Crystal record: K2Rb2SSe (P4mm)

K2Rb2SSe was derived from K2Na2SSe (P4mm) by replacing Na by Rb.

How was it computed?
Structure relaxed by HSE06 in the program VASP. Relaxed separately: r2SCAN (VASP) and the machine-learned potential PET-OMat-S.

Computing times, on virtual CPUs of a shared Intel Xeon server
Method | k-points | One run
HSE06 (VASP) | 4×4×2 | 5.7 min on 4 CPUs
r2SCAN (VASP) | 5×5×3 | 1.7 min on 1 CPU
MS2 (VASP) | 5×5×3 | 2.2 min on 1 CPU
B1WC (VASP) | 3×3×2 | 2.6 min on 1 CPU
HSE06+BSE (VASP) | 5×5×3 | 7.6 min on 16 CPUs
PET-OMat-S | n/a | under 1 s on 1 CPU
One run is the wall time to compute the 6-atom cell from scratch, at fixed geometry with those k-points, plus any analysis of its bands, orbitals and charges, which differs between methods. Semilocal runs correct the energies, forces and stresses of HSE06 (VASP) for a coarse k-mesh, and a single run's time leaves them out. The time of a method with +BSE in its name includes its semilocal bands and screening, but not the run whose gap it borrows.

A machine-learned potential finds that this structure, once disturbed, distorts and gains at least 99 meV per atom. The formation energy's elemental references include the S8 molecule. Optical values are for the mean permittivity over polarisations, from direct transitions, broadened by 0.1 eV or more, and lack excitons, local fields and phonons. They have a k-mesh of their own (12×12×8), which can leave them a few per cent off. For HSE06 they come from its own bands, often on a coarser mesh. The onset of absorption is not the band gap. In tests on known crystals, it was typically 23% too low in PBEsol and 8% too low in r2SCAN, but 9% too high with the hybrid HSE06. The HSE06 k-mesh is coarse, which can put its gap about 0.05 eV off.

Where are the atoms?
The crystal is tetragonal (P4mm). Its primitive cell in JSON:
{"lattice_angstrom": [[5.1086, 0.0, 0.0], [0.0, 5.1086, 0.0], [0.0, 0.0, 8.4654]], "species": ["Rb", "Rb", "S", "K", "K", "Se"], "fractional": [[0.5, 0.0, 0.6572], [0.0, 0.5, 0.6572], [0.5, 0.5, 0.8982], [0.0, 0.0, 0.0263], [0.5, 0.5, 0.2634], [0.0, 0.0, 0.3979]]}

What is known of its stability?
At 0 K, PBEsol in the program VASP finds a vibration that is very soft or unstable.

What does the calculation predict?
Property | HSE06 | r2SCAN | PET-OMat-S
Band gap (eV) | 2.65 | 2.27 | n/a
Formation energy (eV/atom) | −1.031 | −1.158 | −0.957
Volume per atom (Å³) | 36.82 | 36.17 | 37.75
Onset of strong absorption (10 per μm), in eV | 3.88 | 3.46 | n/a

In HSE06 the valence edge is mainly Se p and S p; the conduction edge is mainly Rb s, K s and S s. AK13 in the program VASP disagrees on the band gap, giving 5.68 eV. LDA in the program GPAW disagrees on the volume per atom, giving 32.50 Å³.